Triclinic Rb4B4Se5S7 from first principles

Rb4B4Se5S7 was derived from RbBSe3 (P21/c) by replacing 58.3% of the Se by S in an ordered pattern.

The geometry is from r2SCAN (VASP, 520 eV cutoff). Single-point runs followed with the hybrid HSE06@PBE (GPAW).

Computing times, on virtual CPUs of a shared server
Method | k-points | One run
r2SCAN (VASP) | 3×2×4 | not given
r2SCAN (GPAW) | 3×2×4 | 7.3 min on 8 CPUs
MS2 (GPAW) | 3×2×4 | 9.4 min on 8 CPUs
HSE06@PBE (GPAW) | 2×1×2 | 95 s on 4 CPUs
One run is the wall time to compute the 20-atom cell from scratch, at fixed geometry with those k-points, plus any analysis of its bands, orbitals and charges, which differs between methods.

The formation energy's elemental references include the S8 molecule.

The crystal is triclinic (P1). Its primitive cell in extended XYZ format, in Å:
20
Lattice="0.0003 1.7242 6.9463 -12.2937 0.0495 -0.0134 0.0243 -5.9061 0.0762" pbc="T T T"
B -2.807 -1.367 2.112
B -8.945 0.162 4.87
B -9.498 -2.707 4.928
B -3.308 -4.324 2.151
Se -2.13 -4.85 0.463
Se -8.31 -2.232 6.608
Se -10.103 0.734 6.557
Se -3.983 -1.906 0.426
Se -8.51 -4.125 3.772
S -4.943 -3.647 1.444
S -11.095 -3.472 5.604
S -7.32 -0.527 5.551
S -1.177 -0.678 1.399
S -2.464 -2.909 3.171
S -9.866 -1.184 3.871
S -3.659 0.038 3.134
Rb -0.925 -0.446 5.137
Rb -7.078 -0.851 1.847
Rb -11.389 -3.636 1.851
Rb -5.181 -3.395 5.197

Band gap (eV): r2SCAN gives 2.26, HSE06@PBE gives 2.94
Formation energy (eV/atom): r2SCAN gives −0.788
Volume per atom (Å³): r2SCAN gives 25.30
Harmonic-mean electron mass (m_e): r2SCAN gives 1.301

In r2SCAN the gap is indirect; the valence edge is mainly Se p and S p; the conduction edge is mainly Se p and S p. Local-orbital LDA in the program CP2K disagrees on the volume per atom, giving 22.87 Å³.

At 0 K, the machine-learned potential PET-MAD-S 1.6+D3(BJ) finds no imaginary vibration in a supercell of 80 atoms. Its r2SCAN energy of mixing from RbBSe3 and RbBS3 in the P21/c structure is −6 meV/atom.